Crystal record: Au8Sn (I4/mmm)

The starting structure is a calculated one from the Alexandria database (agm002383352).

r2SCAN: meta-GGA DFT (our DFT code), gave the structure
HSE06: hybrid DFT (our DFT code), relaxed for itself
PBEsol: plane-wave DFT (our DFT code), relaxed for itself
SevenNet-l3i5: machine-learned potential, relaxed for itself

Computing times, on virtual CPUs of a shared AMD EPYC server
Method | k-points | One run
r2SCAN (our DFT code) | 8×8×8 | 73 s on 1 CPU
PBEsol (our DFT code) | 8×8×8 | 40 s on 1 CPU
SCAN (VASP) | 8×8×8 | not given
MS-B86bl (VASP) | 8×8×8 | not given
HSE06 (our DFT code) | 8×8×8 | 58 s on 16 CPUs
HSE12s (our DFT code) | 8×8×8 | 50 s on 16 CPUs
SevenNet-l3i5 | n/a | under 1 s on 1 CPU
One run is the wall time to compute the 9-atom cell from scratch, at fixed geometry with those k-points, plus any analysis of its bands, orbitals and charges, which differs between methods.

r2SCAN: This metal's shear constants change too much with the k-mesh or smearing to give. HSE06 tends to make a metal's bands too wide and its moments too large, so a GGA is often nearer to measurement. The density of states is a broadened average over interpolated bands, and can be 20% or more from the value at the Fermi level itself.

Property | r2SCAN | HSE06 | PBEsol | SevenNet-l3i5
Formation energy (eV/atom) | 0.009 | −0.013 | −0.022 | −0.029
Volume per atom (Å³) | 18.13 | 18.13 | 17.60 | 18.78
Bulk modulus (GPa) | 135 | n/a | 153 | n/a
Density of states within 0.4 eV of E_F (states/eV per atom) | 0.30 | 0.25 | 0.33 | n/a

It has no band gap in r2SCAN, and the states at the Fermi level are mainly Au s and Au d. It has none in HSE06 or HSE12s either. Local-orbital vdW-DF2 in the program SIESTA disagrees on the volume per atom, giving 21.60 Å³.

At 0 K, PBEsol finds no imaginary vibration at the zone centre, though SevenNet-l3i5 finds almost no stiffness against one strain.

The crystal is tetragonal (I4/mmm). Its primitive cell in extended XYZ format, in Å:
9
Lattice="-2.0512 4.4591 4.4591 2.0512 -4.4591 4.4591 2.0512 4.4591 -4.4591" pbc="T T T"
Sn 0 0 0
Au 0 2.989 0
Au 0 5.929 0
Au 0 0 2.989
Au 0 0 5.929
Au 0 2.96 2.96
Au 2.051 1.499 1.499
Au 2.051 1.499 -1.499
Au 2.051 -1.499 1.499